AgTeSe2 (I4/mmm)

This crystal was built from AgTe3 (R3m) by replacing 66.7% of the Te by Se in an ordered pattern.

PBE: plane-wave DFT (VASP), gave the structure
MACE-MPA-0: machine-learned potential, relaxed for itself

Computing times, on virtual CPUs of a shared server
Method | k-points | One run
PBE (VASP) | 9×9×9 | not given
r2SCAN (GPAW) | 9×9×9 | 15 min on 2 CPUs
MACE-MPA-0 | n/a | under 1 s on 1 CPU
One run is the wall time to compute the 4-atom cell from scratch, at fixed geometry with those k-points, plus any analysis of its bands, orbitals and charges, which differs between methods.

The density of states is a broadened average over interpolated bands, and can be 20% or more from the value at the Fermi level itself.

The crystal is tetragonal (I4/mmm). Its primitive cell in JSON:
{"lattice_angstrom": [[4.059, 2.3435, 1.7263], [-4.059, 2.4087, 1.634], [0.0565, -4.7196, 1.634]], "species": ["Ag", "Se", "Se", "Te"], "fractional": [[0.006, 0.006, 0.006], [0.506, 0.006, 0.506], [0.506, 0.506, 0.006], [0.006, 0.506, 0.506]]}

At 0 K, PBE finds no imaginary vibration at the zone centre, though MACE-MPA-0 finds it unstable, with imaginary vibration in a supercell of 32 atoms (down to 27i cm⁻¹).

Property | PBE | MACE-MPA-0
Formation energy (eV/atom) | −0.004 | −0.017
Volume per atom (Å³) | 23.97 | 23.99
Bulk modulus (GPa) | n/a | 58
Density of states within 0.4 eV of E_F (states/eV per atom) | 0.46 | n/a

It has no band gap in PBE, and the states at the Fermi level are mainly Se p and Ag d.